Relaxed structures: TiB2

In TiB2, every Ti atom was replaced by Zr, Nb or Hf. Each began in the structure of TiB2, and the atoms and the lattice relaxed within its symmetry.

NbB2 (P6/mmm), relaxed in SCAN (VASP):
{"group": "P6/mmm", "cell": {"a": 3.092, "c": 3.328}, "sites": [["B", "2d", "1/3", "2/3", 0.5], ["Nb", "1a", 0, 0, 0]]}

HfB2 (P6/mmm), held on the lattice of TiB2, relaxed in PBEsol (VASP):
{"group": "P6/mmm", "cell": {"a": 3.019, "c": 3.186}, "sites": [["B", "2d", "1/3", "2/3", 0.5], ["Hf", "1a", 0, 0, 0]]}

HfB2 (P6/mmm), held on the lattice of TiB2, relaxed in SCAN (VASP):
{"group": "P6/mmm", "cell": {"a": 3.019, "c": 3.231}, "sites": [["B", "2d", "1/3", "2/3", 0.5], ["Hf", "1a", 0, 0, 0]]}
